Relaxed structures: GaAlP2

Biaxial strain was applied to GaAlP2 in the (0001) plane. Positive strain is tensile. Indices refer to the conventional cell of the ordered crystal (R3m). On the cubic axes of the simpler crystal in which Al and Ga aren't told apart, (0001) is of the type {111}. The atoms and the rest of the lattice relaxed, so that the only stress is the imposed one.

GaAlP2 (R3m), +1.2% biaxial strain in the (0001) plane, relaxed in PBEsol (VASP):
{"group": "R3m", "cell": {"a": 3.903, "c": 18.783}, "sites": [["Al", "3a", 0, 0, 0.0006], ["Ga", "3a", 0, 0, 0.5003], ["P", "3a", 0, 0, 0.3745], ["P", "3a", 0, 0, 0.8745]]}

GaAlP2 (R3m), +2.4% biaxial strain in the (0001) plane, relaxed in PBEsol (VASP):
{"group": "R3m", "cell": {"a": 3.95, "c": 18.674}, "sites": [["Al", "3a", 0, 0, 0.999], ["Ga", "3a", 0, 0, 0.4993], ["P", "3a", 0, 0, 0.1258], ["P", "3a", 0, 0, 0.626]]}

GaAlP2 (R3m), +3.6% biaxial strain in the (0001) plane, relaxed in PBEsol (VASP):
{"group": "R3m", "cell": {"a": 3.996, "c": 18.572}, "sites": [["Al", "3a", 0, 0, 0.9985], ["Ga", "3a", 0, 0, 0.499], ["P", "3a", 0, 0, 0.1261], ["P", "3a", 0, 0, 0.6264]]}

GaAlP2 (R3m), +3.6% biaxial strain in the (0001) plane, other dimensions held, relaxed in PBEsol (VASP):
{"group": "R3m", "cell": {"a": 3.996, "c": 18.896}, "sites": [["Al", "3a", 0, 0, 0.999], ["Ga", "3a", 0, 0, 0.4994], ["P", "3a", 0, 0, 0.1256], ["P", "3a", 0, 0, 0.6259]]}
